Relaxed structures: Cu2SnTe3

In Cu2SnTe3, one Te atom in 15 (next to 3 Cu and 1 Sn) was replaced by S, Se or I. All runs used one cell of 30 atoms, in which the atoms and the lattice relaxed.

Cu2SnTe3 (Cm), relaxed in HSE06:
{"group": "Cm", "cell": {"a": 7.516, "b": 13.021, "c": 4.373, "beta": 125.57}, "sites": [["Cu", "4b", 0.4995, 0.1698, 0.9994], ["Sn", "2a", 0.0289, 0, 0.0291], ["Te", "2a", 0.2307, 0.5, 0.2308], ["Te", "4b", 0.2733, 0.1773, 0.2733]]}

S substituting for Te (next to 3 Cu and 1 Sn) in Cu2SnTe3 (Cm), 1 in 15, relaxed in r2SCAN:
30
Lattice="6.4906 6.4418 3.0256 6.4918 -6.4383 3.0155 8.6545 -0.0055 -6.04" pbc="T T T"
Te 6.484 0.011 -4.404
Te 10.784 0.009 -4.379
Cu 10.769 -2.204 -3.025
Cu 10.827 2.193 -3.02
Te 12.985 -2.336 -1.739
Te 17.281 -2.332 -1.711
Te 8.625 2.333 -1.699
Te 13.013 2.324 -1.684
Te 17.388 2.317 -1.701
Te 8.634 -2.337 -1.607
Sn 4.337 0 -0.15
Sn 8.672 0.028 -0.152
Sn 13.01 -0.023 -0.189
Sn 17.267 0.001 -0.177
Cu 12.917 -4.243 -0.02
Cu 8.693 4.25 0.007
Cu 13.002 4.267 -0.005
Cu 8.414 -4.224 0.173
Te 10.735 -4.125 1.337
Te 6.499 4.169 1.33
S 6.486 -4.192 1.396
Te 10.858 4.098 1.39
Te 6.507 -0.053 1.695
Te 10.87 0.039 1.691
Te 15.124 0.04 1.723
Cu 6.49 -2.415 2.845
Cu 10.817 -2.176 3.002
Cu 6.538 2.196 2.995
Cu 11.06 2.214 3.175
Sn 12.975 0.142 5.78

S substituting for Te (next to 3 Cu and 1 Sn) in Cu2SnTe3 (Cm), 1 in 15, relaxed in PBEsol:
30
Lattice="6.4266 6.3946 2.9994 6.4275 -6.3905 2.9887 8.5652 -0.0056 -5.979" pbc="T T T"
Te 6.419 0.008 -4.327
Te 10.671 0.006 -4.301
Cu 10.662 -2.189 -2.997
Cu 10.72 2.177 -2.987
Te 12.857 -2.339 -1.735
Te 17.102 -2.332 -1.7
Te 8.534 2.339 -1.699
Te 12.885 2.328 -1.673
Te 17.218 2.319 -1.696
Te 8.55 -2.34 -1.599
Sn 12.883 -0.024 -0.18
Sn 17.092 0.004 -0.163
Sn 4.291 0 -0.148
Sn 8.587 0.033 -0.148
Cu 12.782 -4.211 -0.018
Cu 8.605 4.215 0.01
Cu 12.874 4.236 0.002
Cu 8.327 -4.193 0.169
Te 10.62 -4.07 1.314
Te 6.432 4.107 1.31
S 6.421 -4.123 1.363
Te 10.746 4.044 1.369
Te 6.441 -0.059 1.711
Te 10.761 0.044 1.712
Te 14.971 0.043 1.753
Cu 6.427 -2.395 2.812
Cu 10.708 -2.157 2.978
Cu 6.477 2.167 2.969
Cu 10.955 2.196 3.145
Sn 12.848 0.148 5.72

S substituting for Te (next to 3 Cu and 1 Sn) in Cu2SnTe3 (Cm), 1 in 15, relaxed in HSE06:
30
Lattice="6.5122 6.457 3.042 6.5117 -6.4496 3.0272 8.6832 -0.0066 -6.0706" pbc="T T T"
Te 6.508 0.02 -4.478
Te 10.821 0.021 -4.456
Cu 10.794 -2.202 -3.04
Cu 10.861 2.206 -3.024
Te 13.019 -2.301 -1.728
Te 17.341 -2.291 -1.693
Te 8.653 2.305 -1.681
Te 13.058 2.305 -1.675
Te 17.444 2.301 -1.697
Te 8.662 -2.323 -1.589
Sn 4.355 0.001 -0.166
Sn 8.689 0.021 -0.169
Sn 13.048 -0.015 -0.209
Sn 17.329 0.016 -0.197
Cu 12.959 -4.243 -0.015
Cu 8.735 4.261 0.013
Cu 13.047 4.283 0.003
Cu 8.442 -4.248 0.185
Te 6.522 4.225 1.345
Te 10.771 -4.162 1.36
Te 10.897 4.133 1.428
S 6.509 -4.273 1.46
Te 10.896 0.044 1.63
Te 6.525 -0.052 1.657
Te 15.179 0.035 1.66
Cu 6.509 -2.42 2.885
Cu 10.846 -2.168 3.011
Cu 6.558 2.21 3.007
Cu 11.099 2.211 3.209
Sn 13.018 0.117 5.819

Se substituting for Te (next to 3 Cu and 1 Sn) in Cu2SnTe3 (Cm), 1 in 15, relaxed in r2SCAN:
30
Lattice="6.5142 6.4636 3.0325 6.5147 -6.4618 3.0274 8.6842 -0.0027 -6.0562" pbc="T T T"
Te 6.511 0.009 -4.401
Te 10.832 0.007 -4.383
Cu 10.823 -2.204 -3.032
Cu 10.862 2.201 -3.028
Te 13.024 -2.341 -1.716
Te 17.355 -2.333 -1.696
Te 8.669 2.331 -1.692
Te 13.046 2.331 -1.684
Te 17.413 2.325 -1.692
Te 8.67 -2.334 -1.638
Sn 4.348 -0.003 -0.152
Sn 8.697 0.016 -0.152
Sn 13.044 -0.014 -0.182
Sn 17.345 0.002 -0.168
Cu 12.99 -4.262 -0.007
Cu 8.709 4.261 0.005
Cu 13.04 4.278 -0.005
Cu 8.561 -4.255 0.087
Te 10.809 -4.143 1.35
Te 6.52 4.169 1.341
Se 6.512 -4.179 1.379
Te 10.882 4.125 1.376
Te 6.524 -0.031 1.696
Te 10.891 0.018 1.693
Te 15.184 0.018 1.711
Cu 6.512 -2.316 2.941
Cu 10.857 -2.193 3.021
Cu 6.542 2.204 3.012
Cu 10.984 2.208 3.107
Sn 13.025 0.092 5.833

Se substituting for Te (next to 3 Cu and 1 Sn) in Cu2SnTe3 (Cm), 1 in 15, relaxed in PBEsol:
30
Lattice="6.4501 6.4175 3.0051 6.4517 -6.4162 2.999 8.5966 -0.0039 -5.9942" pbc="T T T"
Te 6.444 0.006 -4.324
Te 10.722 0.003 -4.303
Cu 10.717 -2.19 -3.001
Cu 10.755 2.182 -2.994
Te 12.897 -2.344 -1.711
Te 17.183 -2.343 -1.69
Te 8.579 2.342 -1.69
Te 12.918 2.334 -1.675
Te 17.243 2.33 -1.686
Te 8.586 -2.343 -1.632
Sn 8.612 0.019 -0.154
Sn 12.918 -0.016 -0.172
Sn 17.172 0 -0.162
Sn 4.305 -0.003 -0.148
Cu 12.86 -4.233 -0.009
Cu 8.622 4.231 0.009
Cu 12.913 4.246 -0.001
Cu 8.473 -4.224 0.091
Se 6.446 -4.117 1.348
Te 10.7 -4.093 1.325
Te 6.453 4.111 1.319
Te 10.773 4.073 1.352
Te 6.461 -0.034 1.712
Te 10.78 0.019 1.711
Te 15.034 0.02 1.738
Cu 6.451 -2.301 2.907
Cu 10.751 -2.177 2.991
Cu 6.48 2.181 2.984
Cu 10.879 2.191 3.077
Sn 12.898 0.093 5.775

Se substituting for Te (next to 3 Cu and 1 Sn) in Cu2SnTe3 (Cm), 1 in 15, relaxed in HSE06:
30
Lattice="6.5332 6.479 3.048 6.532 -6.4742 3.0401 8.7097 -0.0029 -6.0871" pbc="T T T"
Te 6.532 0.015 -4.474
Te 10.866 0.016 -4.463
Cu 10.848 -2.202 -3.046
Cu 10.892 2.21 -3.034
Te 13.056 -2.304 -1.702
Te 17.407 -2.293 -1.678
Te 8.693 2.305 -1.675
Te 13.085 2.306 -1.672
Te 17.465 2.305 -1.684
Te 8.695 -2.318 -1.623
Sn 4.363 -0.001 -0.17
Sn 8.713 0.011 -0.172
Sn 13.079 -0.009 -0.196
Sn 17.399 0.013 -0.185
Cu 13.026 -4.264 -0.003
Cu 8.742 4.272 0.014
Cu 13.08 4.292 0.001
Cu 8.582 -4.277 0.098
Se 6.531 -4.241 1.43
Te 10.84 -4.178 1.376
Te 6.54 4.219 1.365
Te 10.917 4.162 1.41
Te 10.914 0.02 1.636
Te 6.541 -0.03 1.652
Te 15.231 0.014 1.656
Cu 6.529 -2.319 2.973
Cu 10.885 -2.188 3.037
Cu 6.561 2.211 3.03
Cu 11.02 2.204 3.134
Sn 13.061 0.079 5.862

I substituting for Te (next to 3 Cu and 1 Sn) in Cu2SnTe3 (Cm), 1 in 15, relaxed in r2SCAN:
30
Lattice="6.5218 6.5263 3.0302 6.523 -6.5683 3.1173 8.6844 0.0397 -6.121" pbc="T T T"
Te 6.476 -0.045 -4.35
Te 10.932 -0.039 -4.332
Cu 10.873 2.219 -3.071
Cu 10.947 -2.255 -3.031
Cu 15.221 -2.033 -2.967
Cu 15.212 2.261 -3.02
Te 8.737 -2.299 -1.733
Te 8.69 2.333 -1.71
Te 13.033 2.346 -1.664
Te 17.394 2.312 -1.661
Te 13.077 -2.412 -1.615
Te 17.38 -2.376 -1.632
Sn 13.037 -0.02 -0.163
Cu 8.826 -4.282 -0.125
Sn 4.317 -0.007 -0.141
Sn 8.704 0.009 -0.146
Sn 17.406 -0.035 -0.097
Cu 8.613 4.306 -0.055
Cu 13.019 4.273 0.031
Cu 13.021 -4.377 0.068
I 6.507 -3.881 1.162
Te 10.787 4.21 1.297
Te 10.839 -4.225 1.436
Te 6.501 4.134 1.39
Te 10.88 -0.066 1.735
Te 15.181 -0.034 1.728
Te 6.518 0.052 1.71
Cu 10.721 2.222 2.893
Cu 10.872 -2.278 3.125
Sn 13.069 0.016 5.987

I substituting for Te (next to 3 Cu and 1 Sn) in Cu2SnTe3 (Cm), 1 in 15, relaxed in PBEsol:
30
Lattice="6.4555 6.4688 3.0038 6.4576 -6.5151 3.0982 8.5868 0.0426 -6.0548" pbc="T T T"
Te 6.441 -0.052 -4.283
Te 10.78 -0.044 -4.253
Cu 10.835 -2.242 -2.988
Cu 10.749 2.197 -3.033
Cu 15.047 2.248 -2.976
Cu 15.061 -2.034 -2.93
Te 8.647 -2.304 -1.716
Te 8.591 2.335 -1.692
Te 12.885 2.347 -1.653
Te 12.94 -2.425 -1.595
Te 17.195 -2.383 -1.61
Te 17.21 2.312 -1.649
Sn 12.903 -0.025 -0.154
Cu 8.713 -4.25 -0.098
Sn 4.262 -0.008 -0.128
Sn 8.61 0.008 -0.126
Sn 17.239 -0.036 -0.077
Cu 8.516 4.278 -0.052
Cu 12.889 4.233 0.046
Cu 12.885 -4.354 0.084
I 6.434 -3.795 1.123
Te 10.669 4.154 1.274
Te 10.725 -4.175 1.421
Te 6.429 4.091 1.38
Te 15.024 -0.037 1.75
Te 6.441 0.052 1.738
Te 10.769 -0.074 1.761
Cu 10.63 2.2 2.877
Cu 10.762 -2.263 3.104
Sn 12.948 0.056 5.914

I substituting for Te (next to 3 Cu and 1 Sn) in Cu2SnTe3 (Cm), 1 in 15, relaxed in HSE06:
30
Lattice="6.614 6.5295 3.0484 6.6173 -6.5486 3.0822 8.82 0.0134 -6.1284" pbc="T T T"
Te 6.497 -0.002 -4.42
Te 11.157 -0.006 -4.413
Cu 15.445 2.233 -3.056
Cu 11.078 -2.226 -3.043
Cu 15.437 -2.058 -2.971
Cu 11.055 2.227 -3.05
Te 8.841 -2.276 -1.725
Te 8.83 2.296 -1.711
Te 13.252 2.323 -1.668
Te 17.638 2.3 -1.66
Te 13.247 -2.344 -1.633
Te 17.641 -2.321 -1.649
Sn 4.418 -0.012 -0.168
Sn 8.838 0.007 -0.18
Sn 13.225 0.002 -0.184
Cu 8.948 -4.293 -0.127
Sn 17.614 -0.011 -0.144
Cu 8.794 4.288 -0.03
Cu 13.213 4.304 0.016
Cu 13.206 -4.333 0.059
I 6.609 -4.124 1.31
Te 6.61 4.157 1.342
Te 10.993 4.228 1.345
Te 10.999 -4.235 1.425
Te 6.634 0.025 1.621
Te 11.034 -0.045 1.641
Te 15.398 -0.029 1.647
Cu 10.884 2.211 2.938
Sn 6.624 6.441 2.977
Cu 11.016 -2.246 3.107
